Relaxed structures: TaNi5

In TaNi5, every Ta atom was replaced by V, Mn or Re. Each began in the structure of TaNi5, and the atoms and the lattice relaxed within its symmetry.

TaNi5 (Cmmm), relaxed in HSE06:
{"group": "Cmmm", "cell": {"a": 3.594, "b": 10.605, "c": 3.615}, "sites": [["Ni", "2c", 0, 0.5, 0.5], ["Ni", "4i", 0, 0.3347, 0], ["Ni", "4j", 0, 0.1699, 0.5], ["Ta", "2a", 0, 0, 0]]}

TaNi5 (Cmmm), relaxed in HISS:
{"group": "Cmmm", "cell": {"a": 3.579, "b": 10.551, "c": 3.6}, "sites": [["Ni", "2c", 0, 0.5, 0.5], ["Ni", "4i", 0, 0.3351, 0], ["Ni", "4j", 0, 0.1697, 0.5], ["Ta", "2a", 0, 0, 0]]}

VNi5 (Cmmm), relaxed in HSE06:
{"group": "Cmmm", "cell": {"a": 3.504, "b": 10.361, "c": 3.528}, "sites": [["Ni", "2c", 0, 0.5, 0.5], ["Ni", "4i", 0, 0.3389, 0], ["Ni", "4j", 0, 0.166, 0.5], ["V", "2a", 0, 0, 0]]}

VNi5 (Cmmm), relaxed in HISS:
{"group": "Cmmm", "cell": {"a": 3.499, "b": 10.278, "c": 3.509}, "sites": [["Ni", "2c", 0, 0.5, 0.5], ["Ni", "4i", 0, 0.3392, 0], ["Ni", "4j", 0, 0.1655, 0.5], ["V", "2a", 0, 0, 0]]}

MnNi5 (Cmmm), spin-polarized, relaxed in HSE06:
{"group": "Cmmm", "cell": {"a": 3.496, "b": 10.825, "c": 3.667}, "sites": [["Mn", "2a", 0, 0, 0], ["Ni", "2c", 0, 0.5, 0.5], ["Ni", "4i", 0, 0.3292, 0], ["Ni", "4j", 0, 0.1676, 0.5]]}

MnNi5 (Cmmm), spin-polarized, relaxed in HISS (doubtful):
{"group": "Cmmm", "cell": {"a": 3.834, "b": 11.059, "c": 3.561}, "sites": [["Mn", "2a", 0, 0, 0], ["Ni", "2c", 0, 0.5, 0.5], ["Ni", "4i", 0, 0.3275, 0], ["Ni", "4j", 0, 0.1686, 0.5]]}

ReNi5 (Cmmm), relaxed in PBEsol:
{"group": "Cmmm", "cell": {"a": 3.536, "b": 10.538, "c": 3.547}, "sites": [["Ni", "2c", 0, 0.5, 0.5], ["Ni", "4i", 0, 0.3367, 0], ["Ni", "4j", 0, 0.1669, 0.5], ["Re", "2a", 0, 0, 0]]}

ReNi5 (Cmmm), relaxed in HSE06:
{"group": "Cmmm", "cell": {"a": 3.517, "b": 10.598, "c": 3.557}, "sites": [["Ni", "2c", 0, 0.5, 0.5], ["Ni", "4i", 0, 0.3383, 0], ["Ni", "4j", 0, 0.1657, 0.5], ["Re", "2a", 0, 0, 0]]}

ReNi5 (Cmmm), relaxed in HISS:
{"group": "Cmmm", "cell": {"a": 3.496, "b": 10.561, "c": 3.539}, "sites": [["Ni", "2c", 0, 0.5, 0.5], ["Ni", "4i", 0, 0.3385, 0], ["Ni", "4j", 0, 0.1655, 0.5], ["Re", "2a", 0, 0, 0]]}

MnNi5 (Cmmm), held on the lattice of TaNi5, spin-polarized, relaxed in r2SCAN:
{"group": "Cmmm", "cell": {"a": 3.596, "b": 10.605, "c": 3.615}, "sites": [["Mn", "2a", 0, 0, 0], ["Ni", "2c", 0, 0.5, 0.5], ["Ni", "4i", 0, 0.3315, 0], ["Ni", "4j", 0, 0.1704, 0.5]]}

MnNi5 (Cmmm), held on the lattice of TaNi5, spin-polarized, relaxed in PBEsol:
{"group": "Cmmm", "cell": {"a": 3.589, "b": 10.582, "c": 3.602}, "sites": [["Mn", "2a", 0, 0, 0], ["Ni", "2c", 0, 0.5, 0.5], ["Ni", "4i", 0, 0.3334, 0], ["Ni", "4j", 0, 0.1694, 0.5]]}

MnNi5 (Cmmm), held on the lattice of TaNi5, spin-polarized, relaxed in HSE06:
{"group": "Cmmm", "cell": {"a": 3.594, "b": 10.605, "c": 3.615}, "sites": [["Mn", "2a", 0, 0, 0], ["Ni", "2c", 0, 0.5, 0.5], ["Ni", "4i", 0, 0.3299, 0], ["Ni", "4j", 0, 0.169, 0.5]]}

MnNi5 (Cmmm), held on the lattice of TaNi5, spin-polarized, relaxed in HISS:
{"group": "Cmmm", "cell": {"a": 3.579, "b": 10.551, "c": 3.6}, "sites": [["Mn", "2a", 0, 0, 0], ["Ni", "2c", 0, 0.5, 0.5], ["Ni", "4i", 0, 0.3273, 0], ["Ni", "4j", 0, 0.1698, 0.5]]}
